Relaxed structures: TaW

Films of TaW with (110) faces were cut to different thicknesses. Each has the bulk's composition, and bare surfaces. The in-plane lattice was held at the bulk's, and all atoms relaxed.

The (110) surface of TaW (Pm-3m), 4.6 Å film, relaxed in PBE (Quantum ESPRESSO):
4
Lattice="3.2398 0 0 0 4.5818 0 0 0 15.2931" pbc="T T F"
W 1.62 0 6.614
Ta 0 2.291 6.553
Ta 0 0 8.74
W 1.62 2.291 8.679
